Relaxed structures: Mg23AuZn4Ga4

A second Au atom was put on Mg sites at different distances from the first, in Au-doped Mg6ZnGa. All runs used one cell of 32 atoms, in which the atoms and the lattice relaxed.

Mg23AuZn4Ga4 (P1), relaxed in PBEsol:
32
Lattice="-0.0069 8.3148 0.0258 -5.6658 4.1829 6.6746 6.766 4.1688 5.5401" pbc="T T T"
Ga -0.012 4.152 0.034
Zn -0.008 8.311 0.051
Mg 3.353 4.227 2.836
Mg 3.349 8.261 2.871
Mg 0.314 4.224 3.128
Mg 0.312 8.256 3.135
Mg -2.836 8.346 3.356
Au 1.947 6.231 4.241
Mg 5.005 6.247 4.3
Mg 5.061 10.402 4.261
Mg 1.97 10.403 4.559
Mg -1.127 10.413 4.826
Mg -1.046 6.242 4.856
Mg -4.245 6.256 5.108
Mg -4.247 10.41 5.106
Zn 3.648 8.355 5.834
Ga 3.661 12.463 5.847
Ga 0.527 8.364 6.129
Zn 0.559 12.466 6.123
Zn -2.546 8.344 6.428
Ga -2.566 12.502 6.435
Mg 2.203 6.257 7.103
Mg 5.379 6.246 7.173
Mg 5.335 10.405 7.156
Mg 2.23 10.418 7.437
Mg -0.908 6.263 7.749
Mg -0.872 10.441 7.722
Mg -3.978 6.267 8.026
Mg -3.987 10.424 7.999
Mg 3.927 8.312 8.859
Mg 0.821 8.327 9.162
Mg 0.82 12.526 9.16

Mg23AuZn4Ga4 (P1), relaxed in r2SCAN:
32
Lattice="-0.0067 8.3033 0.0378 -5.7004 4.1865 6.6876 6.8007 4.1712 5.546" pbc="T T T"
Ga -0.02 4.148 0.041
Zn 0 8.299 0.061
Mg -1.391 2.069 1.637
Mg 3.372 4.219 2.837
Mg 3.364 8.249 2.895
Mg 0.311 4.214 3.123
Mg 0.316 8.246 3.166
Au 1.951 6.204 4.223
Mg 5.038 6.233 4.309
Mg 5.087 10.401 4.278
Mg 1.98 10.386 4.582
Mg -1.136 10.415 4.848
Mg -1.061 6.228 4.868
Mg -4.271 6.254 5.118
Mg -4.273 10.401 5.125
Zn 3.713 8.363 5.86
Ga 3.679 12.45 5.874
Zn 0.577 12.458 6.142
Ga 0.473 8.377 6.167
Zn -2.55 8.344 6.446
Ga -2.598 12.495 6.458
Mg 2.211 6.279 7.099
Mg 5.364 10.417 7.178
Mg 2.239 10.41 7.455
Mg -0.881 10.462 7.747
Mg -0.922 6.249 7.763
Mg -4.005 6.267 8.039
Mg -4.014 10.423 8.017
Mg 3.945 8.311 8.871
Mg 3.947 12.516 8.915
Mg 0.818 8.325 9.167
Mg 0.823 12.527 9.188

Mg11AuZn2Ga2 (P1), close pair, relaxed in PBEsol:
32
Lattice="0.0221 8.1836 0.0332 -5.6457 4.1034 6.7146 6.7409 4.1304 5.5461" pbc="T T T"
Ga 0.116 4.09 0.108
Mg 3.347 4.15 2.76
Au 3.441 8.298 2.877
Mg 0.332 4.122 3.05
Mg 0.457 8.094 3.297
Mg -2.79 8.212 3.403
Mg 4.842 6.323 4.245
Mg 5.035 10.159 4.26
Au 1.904 5.96 4.368
Mg 2.054 10.192 4.544
Mg -1.035 6.137 4.868
Mg -1.066 10.239 4.853
Mg -4.255 6.144 5.147
Mg -4.212 10.247 5.191
Zn 6.637 4.137 5.465
Ga 3.663 4.101 5.774
Zn 3.599 8.226 5.904
Zn 0.608 4.096 6.058
Ga -2.544 4.125 6.232
Ga 0.445 8.254 6.269
Zn -2.524 8.215 6.532
Mg 5.391 6.108 7.138
Mg 2.179 6.154 7.195
Mg 5.38 10.331 7.158
Mg 2.216 10.305 7.45
Mg -0.948 6.017 7.794
Mg -0.902 10.48 7.794
Mg -3.92 5.948 8.076
Mg -3.853 10.482 8.129
Mg 3.917 8.194 8.819
Mg 0.759 8.221 9.196
Mg 0.85 12.345 9.253

Mg11AuZn2Ga2 (P1), close pair, relaxed in r2SCAN:
32
Lattice="0.0512 8.1829 0.0762 -5.6568 4.1182 6.758 6.8033 4.1828 5.6004" pbc="T T T"
Ga 0.059 4.077 0.123
Mg -1.313 6.325 1.674
Mg 0.322 4.073 3.012
Au 3.513 8.362 2.991
Mg 0.53 8.104 3.461
Mg -2.8 8.248 3.472
Au 1.893 5.833 4.324
Mg 4.85 6.325 4.296
Mg 5.13 10.254 4.342
Mg 2.138 10.185 4.666
Mg -1.017 6.099 4.906
Mg -1.045 10.294 4.944
Mg -4.268 6.179 5.185
Mg -4.202 10.228 5.289
Ga 3.649 4.14 5.831
Zn 3.969 8.352 6.075
Ga -2.611 4.146 6.243
Zn 0.747 12.305 6.214
Ga 0.293 8.333 6.417
Zn -2.501 8.229 6.588
Mg 2.223 6.336 7.127
Mg 5.468 6.067 7.195
Mg 2.285 10.311 7.562
Mg -0.937 6.009 7.835
Mg -0.869 10.601 7.894
Mg -3.919 5.932 8.13
Mg -3.829 10.544 8.235
Mg 3.989 8.23 8.911
Mg 0.806 8.264 9.268
Mg 0.922 12.425 9.356
Mg -2.267 8.252 9.492
Zn 1.098 8.315 12.222

Mg11AuZn2Ga2 (P1), middle pair, relaxed in PBEsol:
32
Lattice="0.0023 8.3667 0.0234 -5.6339 4.2001 6.5713 6.718 4.1996 5.4372" pbc="T T T"
Ga -0.018 4.187 0.043
Zn -0.017 8.371 0.066
Mg -1.384 6.276 1.635
Mg 3.303 4.192 2.841
Mg 3.302 8.374 2.863
Mg 0.355 4.191 3.116
Mg 0.358 8.375 3.143
Mg -2.804 8.375 3.298
Au 1.943 6.274 4.196
Mg 4.946 6.293 4.207
Au 1.946 10.467 4.208
Mg 4.942 10.464 4.221
Mg -1.011 6.272 4.756
Mg -1.015 10.485 4.766
Mg -4.216 6.285 5.004
Mg -4.214 10.468 5.016
Zn 3.58 8.381 5.723
Ga 3.658 12.568 5.765
Zn 0.605 4.197 5.985
Ga 0.486 8.385 6.058
Zn -2.518 8.387 6.338
Ga -2.528 12.57 6.335
Mg 2.187 6.3 7.034
Mg 2.191 10.468 7.046
Mg 5.329 6.306 7.059
Mg -0.897 6.28 7.632
Mg -0.892 10.502 7.641
Mg -3.959 6.296 7.9
Mg -3.96 10.487 7.912
Mg 3.904 8.391 8.699
Mg 0.802 8.392 9.01
Mg 0.812 12.574 8.999

Mg11AuZn2Ga2 (P1), middle pair, relaxed in r2SCAN:
32
Lattice="0.0024 8.3749 0.0227 -5.6506 4.2035 6.5815 6.7415 4.2033 5.4485" pbc="T T T"
Ga -0.012 4.191 0.042
Zn -0.022 8.378 0.066
Mg -1.386 2.114 1.63
Mg -1.381 6.276 1.644
Mg 3.317 4.195 2.861
Mg 3.313 8.381 2.875
Mg 0.355 4.194 3.118
Mg 0.358 8.383 3.165
Au 1.943 6.276 4.173
Mg 4.969 6.3 4.221
Au 1.947 10.478 4.184
Mg 4.966 10.472 4.234
Mg -1.021 6.274 4.77
Mg -1.025 10.499 4.781
Mg -4.23 6.29 5.008
Mg -4.229 10.478 5.019
Zn 3.647 8.39 5.75
Ga 3.737 12.581 5.799
Zn 0.585 4.202 6.009
Ga 0.421 8.393 6.102
Zn -2.519 8.394 6.349
Ga -2.542 12.581 6.347
Mg 2.195 6.312 7.013
Mg 2.198 10.473 7.025
Mg -0.902 6.274 7.653
Mg -0.897 10.523 7.661
Mg -3.97 6.3 7.906
Mg -3.971 10.497 7.918
Mg 3.915 8.398 8.718
Mg 3.926 12.588 8.741
Mg 0.805 8.4 9.013
Mg 0.822 12.586 9.015

Mg11AuZn2Ga2 (P1), far pair, relaxed in PBEsol:
32
Lattice="-0.0242 8.3998 0.0305 -5.6366 4.2399 6.5573 6.6974 4.1994 5.4304" pbc="T T T"
Zn -0.021 8.367 0.048
Mg -1.268 2.09 1.556
Au 1.698 2.111 1.627
Mg 3.277 4.207 2.726
Mg 3.262 8.406 2.748
Mg 0.325 4.2 2.998
Mg 0.316 8.401 3.013
Mg -2.819 8.408 3.315
Au 1.904 6.294 4.101
Mg 4.87 6.317 4.171
Mg 4.998 10.508 4.161
Mg 1.929 10.501 4.478
Mg -0.989 6.297 4.707
Mg -1.152 10.503 4.723
Mg -4.245 10.526 4.976
Mg -4.201 6.333 5.312
Ga 6.66 8.429 5.46
Zn 3.605 8.443 5.71
Ga 3.61 12.581 5.728
Ga 0.476 8.447 6.016
Zn 0.521 12.582 5.991
Zn -2.575 8.469 6.322
Ga -2.541 12.604 6.3
Mg 2.166 6.321 6.972
Mg 5.277 10.504 7.028
Mg 2.186 10.523 7.339
Mg -1.046 6.349 7.578
Mg -0.907 10.55 7.592
Mg -3.988 10.547 7.837
Mg 3.883 8.407 8.7
Mg 0.779 8.442 9.014
Mg 0.761 12.642 9.001

Mg11AuZn2Ga2 (P1), far pair, relaxed in r2SCAN:
32
Lattice="-0.0308 8.425 0.027 -5.6484 4.2542 6.5561 6.7115 4.2045 5.4354" pbc="T T T"
Mg -1.266 2.099 1.553
Au 1.708 2.115 1.662
Mg 3.283 4.217 2.734
Mg 3.264 8.427 2.744
Mg 0.323 4.211 2.992
Mg 0.312 8.426 3.015
Mg -2.819 4.221 3.274
Mg -2.831 8.435 3.306
Au 1.898 6.31 4.067
Mg 4.873 6.328 4.176
Mg 4.999 10.535 4.16
Mg 1.927 10.529 4.49
Mg -0.993 6.317 4.706
Mg -1.161 10.532 4.72
Mg -4.262 10.558 4.966
Mg -4.213 6.351 5.326
Ga 6.648 8.458 5.451
Zn 6.667 12.589 5.475
Zn 3.625 8.471 5.718
Ga 3.635 12.602 5.74
Ga 0.453 8.478 6.028
Zn 0.502 12.612 5.997
Zn -2.57 8.497 6.314
Ga -2.531 12.632 6.285
Mg 2.171 6.336 6.959
Mg 5.287 10.527 7.032
Mg 2.189 10.55 7.346
Mg -1.049 6.364 7.579
Mg -0.912 10.58 7.592
Mg -4 10.578 7.822
Mg 0.777 8.463 9.01
Mg 0.758 12.674 9.007
